Relaxed structures: In2Al4N5Sb

Hydrostatic pressure was applied to In2Al4N5Sb. The atoms and the lattice relaxed at each pressure.

In2Al4N5Sb (P3m1), at 1 GPa, relaxed in rev-vdW-DF2 (VASP):
{"group": "P3m1", "cell": {"a": 3.192, "c": 19.493}, "sites": [["Al", "1b", "1/3", "2/3", 0.0513], ["Al", "1b", "1/3", "2/3", 0.3376], ["Al", "1b", "1/3", "2/3", 0.5916], ["Al", "1c", "2/3", "1/3", 0.4643], ["In", "1c", "2/3", "1/3", 0.196], ["In", "1c", "2/3", "1/3", 0.9075], ["N", "1b", "1/3", "2/3", 0.1481], ["N", "1b", "1/3", "2/3", 0.4355], ["N", "1c", "2/3", "1/3", 0.0236], ["N", "1c", "2/3", "1/3", 0.3096], ["N", "1c", "2/3", "1/3", 0.5621], ["Sb", "1b", "1/3", "2/3", 0.7329]]}

In2Al4N5Sb (P3m1), at 2 GPa, relaxed in rev-vdW-DF2 (VASP):
{"group": "P3m1", "cell": {"a": 3.184, "c": 19.395}, "sites": [["Al", "1b", "1/3", "2/3", 0.0503], ["Al", "1b", "1/3", "2/3", 0.3378], ["Al", "1b", "1/3", "2/3", 0.5926], ["Al", "1c", "2/3", "1/3", 0.4649], ["In", "1c", "2/3", "1/3", 0.1957], ["In", "1c", "2/3", "1/3", 0.9061], ["N", "1b", "1/3", "2/3", 0.1474], ["N", "1b", "1/3", "2/3", 0.4359], ["N", "1c", "2/3", "1/3", 0.0225], ["N", "1c", "2/3", "1/3", 0.3096], ["N", "1c", "2/3", "1/3", 0.563], ["Sb", "1b", "1/3", "2/3", 0.7342]]}

In2Al4N5Sb (P3m1), at 3 GPa, relaxed in rev-vdW-DF2 (VASP):
{"group": "P3m1", "cell": {"a": 3.177, "c": 19.307}, "sites": [["Al", "1b", "1/3", "2/3", 0.0495], ["Al", "1b", "1/3", "2/3", 0.3379], ["Al", "1b", "1/3", "2/3", 0.5934], ["Al", "1c", "2/3", "1/3", 0.4654], ["In", "1c", "2/3", "1/3", 0.1954], ["In", "1c", "2/3", "1/3", 0.905], ["N", "1b", "1/3", "2/3", 0.1469], ["N", "1b", "1/3", "2/3", 0.4363], ["N", "1c", "2/3", "1/3", 0.0216], ["N", "1c", "2/3", "1/3", 0.3096], ["N", "1c", "2/3", "1/3", 0.5638], ["Sb", "1b", "1/3", "2/3", 0.7353]]}
